RbFeGaF6 (Imma)

The starting structure is that of CsCuAlF6 (Imma), with Cu replaced by Fe, Al replaced by Ga, and Cs replaced by Rb.

Method
VASP relaxed the atoms and the lattice in PBE+U, with PBE PAW potentials (F, Fe_pv, Ga_d, Rb_sv), a 520 eV cutoff, Gaussian smearing of 0.05 eV, U = 5.3 eV on Fe d and 4×4×4 k-points along the computed cell's own vectors. r2SCAN was run once at that geometry, with no U, from the same starting spins. The spins are collinear and spin–orbit coupling is left out, so no moment has an orbital part. An atom's moment is the part within a sphere round it, so the atoms' moments needn't add up to the cell's. In a test, such moments on V to Ni lay typically 0.2 to 0.4 μB from measured ordered moments. In a test, a search of spin orders like the one below ended with antiparallel spins for three in four known antiferromagnets, and with parallel ones for seven in eight ferromagnets.

Computing times, on virtual CPUs of a shared Intel Xeon server
Method | k-points | Work | Runs | Total CPU time
PBE+U (VASP) | 4×4×4 | 1 cell of 18 atoms, relaxed | 5 | 4.1 h
r2SCAN (VASP) | 4×4×4 | 1 cell of 18 atoms, fixed geometry | 1 | 2 h
A total includes any relaxation, mostly from another method's geometry, and further runs for band edges, spin states, other properties or references, whose cells and meshes can differ.

The PBE+U formation energy is against the pure elements, each relaxed by the same method but with no U on Fe. It includes the fitted corrections of Wang et al. (2021) that the Materials Project uses: −0.462 eV for each F and −2.256 eV for each Fe. In a test on known compounds, such values lay typically 0.05 eV per atom from measured enthalpies, and over 0.18 in one case of ten. It doesn't show whether the crystal is stable against other compounds.

Structure
The crystal is orthorhombic (Imma). Its 18-atom cell in fractional coordinates:
a, b, c = 7.423, 7.423, 7.423 Å; α, β, γ = 121.24°, 119.06°, 89.76°
F 0.8012 0.0512 0.75
F 0.4159 0.6659 0.75
F 0.8397 0.6889 0.776
F 0.4129 0.0636 0.724
F 0.8397 0.0636 0.1508
F 0.4129 0.6889 0.3492
F 0.1988 0.9488 0.25
F 0.5841 0.3341 0.25
F 0.1603 0.3111 0.224
F 0.5871 0.9364 0.276
F 0.1603 0.9364 0.8492
F 0.5871 0.3111 0.6508
Fe 0.5 0 0
Fe 0.5 0.5 0.5
Ga 0.5 0 0.5
Ga 0 0 0
Rb 0.8713 0.6213 0.25
Rb 0.1287 0.3787 0.75

Spin moments in μB, in the same order of atoms:
PBE+U: 0.00 0.00 −0.01 0.01 0.01 −0.01 0.00 0.00 −0.01 0.01 0.01 −0.01 3.78 −3.78 0.00 0.00 0.00 0.00
r2SCAN: 0.00 0.00 −0.02 0.02 0.02 −0.02 0.00 0.00 −0.02 0.02 0.02 −0.02 3.70 −3.70 0.00 0.00 0.00 0.00

Results
Property | Method and value
Net spin moment of the 18-atom cell | PBE+U gives 0.00 μB, r2SCAN gives 0.00 μB
Formation energy | PBE+U gives −2.909 eV/atom
Volume | PBE+U gives 16.02 Å³ per atom

In PBE+U the state given has antiparallel spins that cancel, and a gap at the computed k-points. Its spins started with sizes of 5 μB on Fe. The crystal was first relaxed from a start with parallel spins, and one other pattern of signs was then tried at that geometry. That lay 7 meV per atom of Fe below the first state, so it was relaxed in its turn and is the one given. The first had parallel spins, with a net moment of 8.00 μB for this cell. So small a difference leaves the true order open. The relaxation kept the symmetry of the atoms and their starting spins. Any distortions of under 0.02 Å were then averaged out.